Relaxed structures: CS2

In CS2 at 3 GPa, every S atom was replaced by Se or Te. Each began in the structure of CS2, and the atoms and the lattice relaxed at 3 GPa within its symmetry.

CS2 (Cmce), at 3 GPa, relaxed in r2SCAN+D3(BJ):
{"group": "Cmce", "cell": {"a": 5.695, "b": 5.086, "c": 8.566}, "sites": [["C", "4a", 0, 0, 0], ["S", "8f", 0, 0.2159, 0.8724]]}

CTe2 (Cmce), at 3 GPa, relaxed in rVV10:
{"group": "Cmce", "cell": {"a": 6.195, "b": 5.903, "c": 8.895}, "sites": [["C", "4a", 0, 0, 0], ["Te", "8f", 0, 0.2464, 0.3608]]}
